Relaxed structures: Mg2Rh3In

In Mg2Rh3In, one In atom in 4 was replaced by Al or Sn. All runs used one cell of 24 atoms, in which the atoms and the lattice relaxed.

Mg2Rh3In (P4/mmm), relaxed in r2SCAN+SOC:
{"group": "P4/mmm", "cell": {"a": 3.14, "c": 9.333}, "sites": [["In", "1b", 0, 0, 0.5], ["Mg", "2g", 0, 0, 0.1621], ["Rh", "1c", 0.5, 0.5, 0], ["Rh", "2h", 0.5, 0.5, 0.3289]]}

Al substituting for In in Mg2Rh3In (P4/mmm), 1 in 4, relaxed in r2SCAN:
{"group": "I4/mmm", "cell": {"a": 6.241, "c": 18.575}, "sites": [["Al", "2a", 0, 0, 0], ["In", "2b", 0, 0, 0.5], ["In", "4c", 0, 0.5, 0], ["Mg", "4e", 0, 0, 0.1694], ["Mg", "4e", 0, 0, 0.3335], ["Mg", "8g", 0, 0.5, 0.1683], ["Rh", "8f", 0.25, 0.25, 0.25], ["Rh", "16m", 0.2425, 0.2425, 0.0832]]}

Al substituting for In in Mg2Rh3In (P4/mmm), 1 in 4, relaxed in PBEsol:
{"group": "I4/mmm", "cell": {"a": 6.225, "c": 18.505}, "sites": [["Al", "2a", 0, 0, 0], ["In", "2b", 0, 0, 0.5], ["In", "4c", 0, 0.5, 0], ["Mg", "4e", 0, 0, 0.1696], ["Mg", "4e", 0, 0, 0.3336], ["Mg", "8g", 0, 0.5, 0.1683], ["Rh", "8f", 0.25, 0.25, 0.25], ["Rh", "16m", 0.2424, 0.2424, 0.083]]}

Al substituting for In in Mg2Rh3In (P4/mmm), 1 in 4, relaxed in r2SCAN+SOC:
{"group": "I4/mmm", "cell": {"a": 6.242, "c": 18.572}, "sites": [["Al", "2a", 0, 0, 0], ["In", "2b", 0, 0, 0.5], ["In", "4c", 0, 0.5, 0], ["Mg", "4e", 0, 0, 0.1694], ["Mg", "4e", 0, 0, 0.3335], ["Mg", "8g", 0, 0.5, 0.1683], ["Rh", "8f", 0.25, 0.25, 0.25], ["Rh", "16m", 0.2425, 0.2425, 0.0832]]}

Sn substituting for In in Mg2Rh3In (P4/mmm), 1 in 4, relaxed in r2SCAN:
{"group": "I4/mmm", "cell": {"a": 6.287, "c": 18.633}, "sites": [["In", "2b", 0, 0, 0.5], ["In", "4c", 0, 0.5, 0], ["Mg", "4e", 0, 0, 0.1702], ["Mg", "4e", 0, 0, 0.3312], ["Mg", "8g", 0, 0.5, 0.1692], ["Rh", "8f", 0.25, 0.25, 0.25], ["Rh", "16m", 0.2475, 0.2475, 0.0847], ["Sn", "2a", 0, 0, 0]]}

Sn substituting for In in Mg2Rh3In (P4/mmm), 1 in 4, relaxed in PBEsol:
{"group": "I4/mmm", "cell": {"a": 6.268, "c": 18.563}, "sites": [["In", "2b", 0, 0, 0.5], ["In", "4c", 0, 0.5, 0], ["Mg", "4e", 0, 0, 0.1702], ["Mg", "4e", 0, 0, 0.3313], ["Mg", "8g", 0, 0.5, 0.1691], ["Rh", "8f", 0.25, 0.25, 0.25], ["Rh", "16m", 0.2476, 0.2476, 0.0845], ["Sn", "2a", 0, 0, 0]]}

Sn substituting for In in Mg2Rh3In (P4/mmm), 1 in 4, relaxed in r2SCAN+SOC:
{"group": "I4/mmm", "cell": {"a": 6.287, "c": 18.636}, "sites": [["In", "2b", 0, 0, 0.5], ["In", "4c", 0, 0.5, 0], ["Mg", "4e", 0, 0, 0.1702], ["Mg", "4e", 0, 0, 0.3312], ["Mg", "8g", 0, 0.5, 0.1691], ["Rh", "8f", 0.25, 0.25, 0.25], ["Rh", "16m", 0.2475, 0.2475, 0.0847], ["Sn", "2a", 0, 0, 0]]}
